Relaxed structures from a DFT study of interstitial Mn in C (Fd-3m)

They can include metastable forms, forms that only their symmetry keeps from distorting, and reference structures, such as a clean host or a free molecule. Many lattices were held, and may come from another functional.

A supercell with the defect (64 C and 1 Mn atoms, charge +1), relaxed in r2SCAN:
65
Lattice="0 0 7.1222 0 -7.1222 0 7.1222 0 0" pbc="T T T"
C 5.549 -4.69 0.399
C 3.98 -3.088 0.444
C 2.244 -1.351 0.446
C 5.762 -1.356 0.417
C 3.986 -6.65 0.47
C 2.26 -4.859 0.472
C 0.433 -3.098 0.453
C 0.653 -6.631 0.683
C 1.333 -3.994 1.343
C 3.118 -2.219 1.335
C 6.673 -2.219 1.334
C 4.911 -0.431 1.321
C 3.119 -5.777 1.371
C 4.864 -3.949 1.402
C 1.393 -0.513 1.368
C 6.831 -5.888 1.5
C 5.815 -6.702 2.245
C 4.002 -4.892 2.249
C 2.227 -3.112 2.229
C 5.786 -3.098 2.241
C 0.45 -1.36 2.23
C 4.015 -1.327 2.217
C 2.254 -6.677 2.252
C 0.463 -4.872 2.264
C 1.366 -5.787 3.128
C 4.898 -5.791 3.108
C 3.113 -4.006 3.124
C 6.677 -4.001 3.12
C 1.336 -2.234 3.119
C 4.896 -2.224 3.109
C 6.687 -0.481 3.113
C 3.123 -0.446 3.114
C 0.483 -6.704 3.972
C 3.991 -6.678 3.988
C 2.236 -4.901 4.009
C 5.779 -4.91 3.988
C 0.441 -3.119 3.996
C 4.003 -3.115 4.001
C 5.788 -1.362 3.978
C 2.23 -1.339 4.005
C 6.681 -5.854 4.771
C 4.829 -0.478 4.839
C 3.112 -5.787 4.891
C 1.353 -3.989 4.879
C 4.889 -4.009 4.884
C 3.108 -2.229 4.896
C 6.677 -2.238 4.866
C 1.348 -0.453 4.899
C 5.833 -6.915 5.58
C 0.503 -4.838 5.728
C 5.76 -3.082 5.749
C 2.244 -6.685 5.8
C 3.968 -4.879 5.762
C 2.223 -3.106 5.791
C 0.47 -1.374 5.769
C 3.982 -1.34 5.782
C 6.576 -0.61 6.523
C 1.461 -5.784 6.744
Mn 6.618 -5.846 6.736
C 3.104 -3.976 6.677
C 6.611 -3.881 6.673
C 1.341 -2.23 6.677
C 4.861 -2.223 6.667
C 3.123 -0.444 6.681
C 4.732 -5.633 6.778

A supercell with the defect (216 C and 1 Mn atoms, charge +1), relaxed in r2SCAN:
217
Lattice="0 0 10.6834 0 -10.6834 0 10.6834 0 0" pbc="T T T"
C 9.103 -8.243 0.397
C 7.531 -6.635 0.448
C 2.226 -4.894 0.447
C 5.776 -4.886 0.445
C 9.34 -4.886 0.445
C 0.448 -3.122 0.441
C 4.014 -3.122 0.447
C 7.552 -3.122 0.44
C 2.257 -1.368 0.449
C 9.324 -1.365 0.415
C 5.788 -1.332 0.446
C 4.017 -10.238 0.453
C 7.537 -10.209 0.469
C 2.276 -8.422 0.476
C 5.776 -8.447 0.452
C 0.43 -6.651 0.461
C 4.012 -6.662 0.45
C 0.665 -10.191 0.692
C 1.338 -7.553 1.349
C 4.896 -7.557 1.343
C 3.117 -5.779 1.34
C 6.66 -5.765 1.341
C 1.336 -4.007 1.338
C 4.897 -4.003 1.337
C 8.451 -4.001 1.334
C 3.134 -2.242 1.339
C 6.678 -2.221 1.333
C 10.24 -2.231 1.326
C 4.902 -0.444 1.342
C 8.471 -0.432 1.322
C 3.146 -9.341 1.36
C 6.653 -9.339 1.362
C 8.419 -7.5 1.409
C 10.231 -5.767 1.351
C 1.403 -0.521 1.375
C 10.401 -9.45 1.509
C 5.781 -10.233 2.241
C 4.019 -8.452 2.242
C 2.228 -6.666 2.233
C 5.784 -6.669 2.232
C 0.445 -4.888 2.232
C 4.008 -4.893 2.229
C 7.563 -4.886 2.23
C 2.232 -3.124 2.229
C 5.789 -3.112 2.226
C 9.347 -3.114 2.221
C 0.454 -1.363 2.24
C 4.017 -1.34 2.23
C 7.574 -1.329 2.219
C 9.378 -10.262 2.256
C 2.268 -10.241 2.262
C 0.467 -8.426 2.276
C 7.553 -8.449 2.252
C 9.344 -6.646 2.257
C 1.364 -9.343 3.15
C 4.9 -9.345 3.131
C 8.468 -9.346 3.121
C 3.12 -7.563 3.124
C 6.67 -7.561 3.132
C 10.24 -7.549 3.137
C 1.336 -5.78 3.123
C 4.895 -5.783 3.12
C 8.454 -5.769 3.132
C 3.119 -4.008 3.12
C 6.675 -4.001 3.116
C 10.238 -4.003 3.118
C 1.342 -2.242 3.124
C 4.902 -2.226 3.118
C 8.46 -2.224 3.111
C 3.138 -0.451 3.133
C 10.247 -0.472 3.14
C 6.681 -0.442 3.115
C 0.456 -10.245 4.017
C 4.017 -10.239 4.017
C 7.571 -10.239 4.004
C 2.242 -8.456 4.024
C 5.785 -8.455 4.015
C 9.352 -8.455 4.012
C 0.448 -6.668 4.017
C 4.007 -6.674 4.011
C 7.564 -6.671 4.013
C 2.228 -4.896 4.01
C 5.786 -4.893 4.007
C 9.346 -4.889 4.011
C 0.448 -3.125 4.008
C 4.009 -3.117 4.007
C 7.567 -3.114 4.002
C 9.353 -1.351 4.012
C 2.234 -1.342 4.009
C 5.791 -1.336 4.004
C 10.242 -9.351 4.897
C 3.129 -9.349 4.903
C 6.675 -9.348 4.894
C 1.34 -7.565 4.902
C 4.895 -7.565 4.901
C 8.455 -7.566 4.897
C 3.117 -5.786 4.899
C 6.673 -5.783 4.898
C 10.238 -5.783 4.899
C 1.337 -4.01 4.898
C 4.896 -4.006 4.897
C 8.456 -4.006 4.893
C 3.12 -2.23 4.898
C 6.676 -2.227 4.891
C 10.241 -2.24 4.894
C 1.345 -0.453 4.897
C 8.458 -0.452 4.891
C 4.9 -0.447 4.896
C 2.241 -10.244 5.781
C 5.781 -10.241 5.779
C 9.348 -10.246 5.776
C 0.451 -8.461 5.783
C 4.01 -8.458 5.789
C 7.56 -8.458 5.778
C 2.227 -6.677 5.789
C 5.783 -6.674 5.786
C 9.346 -6.677 5.783
C 0.445 -4.899 5.783
C 4.006 -4.897 5.787
C 7.564 -4.895 5.783
C 2.229 -3.121 5.786
C 5.786 -3.117 5.783
C 9.347 -3.126 5.776
C 0.451 -1.352 5.774
C 4.01 -1.339 5.785
C 7.563 -1.34 5.776
C 10.244 -0.469 6.648
C 1.355 -9.356 6.659
C 8.441 -9.355 6.657
C 4.893 -9.348 6.674
C 3.12 -7.567 6.676
C 6.67 -7.566 6.671
C 10.236 -7.571 6.669
C 1.335 -5.785 6.673
C 4.894 -5.786 6.677
C 8.453 -5.786 6.67
C 3.116 -4.009 6.676
C 6.673 -4.007 6.673
C 10.237 -4.012 6.664
C 1.339 -2.234 6.673
C 4.894 -2.229 6.674
C 8.452 -2.242 6.656
C 3.123 -0.449 6.676
C 6.66 -0.449 6.659
C 0.48 -10.268 7.518
C 7.534 -10.242 7.536
C 9.332 -8.472 7.541
C 9.345 -1.371 7.526
C 4.009 -10.241 7.567
C 2.237 -8.465 7.559
C 5.775 -8.455 7.558
C 0.438 -6.669 7.555
C 4.004 -6.676 7.567
C 7.559 -6.675 7.556
C 2.225 -4.899 7.566
C 5.782 -4.896 7.564
C 9.343 -4.891 7.552
C 0.447 -3.133 7.552
C 4.006 -3.12 7.565
C 7.561 -3.119 7.559
C 2.236 -1.343 7.565
C 5.779 -1.339 7.56
C 10.237 -9.418 8.324
C 6.655 -9.346 8.44
C 8.444 -7.565 8.443
C 1.356 -7.546 8.437
C 10.23 -5.768 8.438
C 8.449 -4.007 8.447
C 10.242 -2.258 8.43
C 8.381 -0.484 8.39
C 3.124 -9.35 8.462
C 4.891 -7.563 8.455
C 3.117 -5.782 8.457
C 6.669 -5.783 8.454
C 1.337 -4.012 8.453
C 4.892 -4.007 8.456
C 3.122 -2.232 8.457
C 6.661 -2.233 8.451
C 1.349 -0.458 8.455
C 4.896 -0.447 8.457
C 9.391 -10.48 9.133
C 5.781 -10.235 9.345
C 0.501 -8.397 9.287
C 7.517 -8.437 9.316
C 5.769 -6.662 9.346
C 9.317 -6.627 9.312
C 0.441 -4.893 9.342
C 4.004 -4.893 9.348
C 7.551 -4.884 9.341
C 2.234 -3.127 9.345
C 5.778 -3.118 9.344
C 9.341 -3.127 9.337
C 0.475 -1.385 9.327
C 4.014 -1.343 9.348
C 7.54 -1.35 9.339
C 2.252 -10.254 9.363
C 4.009 -8.452 9.351
C 2.233 -6.665 9.354
C 10.134 -0.616 10.076
C 4.896 -9.344 10.242
C 3.134 -7.547 10.246
C 6.644 -7.54 10.234
C 10.166 -7.434 10.238
C 1.331 -5.779 10.24
C 4.89 -5.774 10.24
C 8.433 -5.757 10.231
C 3.119 -4.009 10.238
C 6.662 -4.003 10.235
C 10.234 -4.006 10.234
C 1.352 -2.247 10.236
C 4.899 -2.228 10.238
C 8.43 -2.249 10.229
C 3.136 -0.461 10.246
C 6.671 -0.435 10.237
C 1.471 -9.351 10.314
Mn 10.182 -9.408 10.301
C 8.285 -9.189 10.338

A supercell with the defect (64 C and 1 Mn atoms, charge +1), relaxed in HSE06 with r2SCAN's correction to the forces for the k-mesh:
65
Lattice="0 0 7.0868 0 -7.0868 0 7.0868 0 0" pbc="T T T"
C 5.531 -4.68 0.41
C 0.434 -3.084 0.449
C 3.963 -3.076 0.442
C 5.734 -1.352 0.421
C 2.233 -1.345 0.442
C 3.965 -6.623 0.466
C 2.248 -4.838 0.467
C 0.63 -6.612 0.664
C 1.325 -3.975 1.336
C 3.101 -2.208 1.33
C 6.638 -2.209 1.33
C 4.883 -0.43 1.317
C 3.1 -5.749 1.362
C 4.836 -3.927 1.398
C 1.384 -0.507 1.363
C 6.779 -5.849 1.488
C 5.779 -6.668 2.236
C 2.239 -6.645 2.236
C 3.981 -4.869 2.237
C 2.216 -3.097 2.216
C 5.758 -3.083 2.231
C 0.447 -1.352 2.218
C 3.994 -1.322 2.206
C 0.462 -4.849 2.251
C 1.356 -5.757 3.11
C 4.871 -5.761 3.096
C 3.096 -3.985 3.108
C 6.643 -3.979 3.105
C 1.328 -2.22 3.103
C 4.871 -2.211 3.096
C 6.651 -0.475 3.099
C 3.105 -0.442 3.099
C 0.479 -6.671 3.95
C 3.971 -6.645 3.968
C 2.226 -4.876 3.986
C 5.751 -4.883 3.968
C 0.44 -3.102 3.975
C 3.984 -3.1 3.981
C 5.759 -1.353 3.96
C 2.22 -1.332 3.983
C 6.652 -5.815 4.753
C 1.35 -3.963 4.85
C 6.644 -2.224 4.844
C 4.805 -0.476 4.816
C 3.095 -5.757 4.866
C 4.864 -3.988 4.862
C 3.093 -2.216 4.872
C 1.339 -0.449 4.875
C 5.798 -6.875 5.564
C 3.949 -4.854 5.733
C 0.509 -4.811 5.694
C 5.733 -3.067 5.721
C 0.469 -1.368 5.738
C 2.232 -6.652 5.766
C 2.215 -3.091 5.76
C 3.964 -1.334 5.753
C 6.553 -0.604 6.507
C 3.089 -3.957 6.644
C 6.585 -3.864 6.636
C 1.335 -2.218 6.644
C 4.838 -2.212 6.636
C 3.105 -0.441 6.649
Mn 6.584 -5.811 6.696
C 1.446 -5.747 6.699
C 4.71 -5.615 6.74

A supercell with the defect (64 C and 1 Mn atoms, charge +1), relaxed in PBEsol with r2SCAN's correction to the forces for the k-mesh:
65
Lattice="0 0 7.1099 0 -7.1099 0 7.1099 0 0" pbc="T T T"
C 5.54 -4.677 0.396
C 3.975 -3.085 0.443
C 2.242 -1.352 0.444
C 5.753 -1.353 0.418
C 3.98 -6.642 0.468
C 2.258 -4.851 0.471
C 0.433 -3.093 0.452
C 0.658 -6.619 0.68
C 1.329 -3.986 1.341
C 3.112 -2.216 1.335
C 6.66 -2.213 1.333
C 4.9 -0.43 1.32
C 3.112 -5.766 1.369
C 4.854 -3.939 1.405
C 1.39 -0.515 1.367
C 6.817 -5.878 1.496
C 2.249 -6.666 2.245
C 5.802 -6.691 2.24
C 3.995 -4.884 2.245
C 2.224 -3.107 2.225
C 5.777 -3.091 2.238
C 0.449 -1.358 2.226
C 4.008 -1.326 2.213
C 0.462 -4.862 2.258
C 1.361 -5.775 3.121
C 4.887 -5.781 3.103
C 3.106 -3.998 3.119
C 6.663 -3.992 3.116
C 1.332 -2.229 3.115
C 4.885 -2.218 3.106
C 6.674 -0.479 3.109
C 3.114 -0.445 3.108
C 0.482 -6.694 3.963
C 3.982 -6.667 3.978
C 2.231 -4.893 4
C 5.768 -4.9 3.98
C 0.44 -3.114 3.989
C 3.996 -3.11 3.994
C 5.777 -1.358 3.972
C 2.227 -1.338 3.997
C 6.663 -5.844 4.763
C 4.815 -0.477 4.83
C 3.104 -5.777 4.882
C 1.35 -3.981 4.87
C 4.879 -4.001 4.876
C 3.101 -2.225 4.888
C 6.665 -2.231 4.86
C 1.344 -0.451 4.891
C 5.824 -6.902 5.563
C 3.962 -4.872 5.748
C 0.503 -4.828 5.717
C 5.749 -3.076 5.738
C 2.24 -6.675 5.787
C 2.22 -3.102 5.78
C 0.472 -1.371 5.759
C 3.975 -1.339 5.771
C 6.562 -0.606 6.513
C 1.457 -5.776 6.734
Mn 6.61 -5.832 6.72
C 3.099 -3.97 6.665
C 6.598 -3.873 6.666
C 1.339 -2.226 6.667
C 4.852 -2.218 6.656
C 3.117 -0.443 6.671
C 4.725 -5.625 6.768
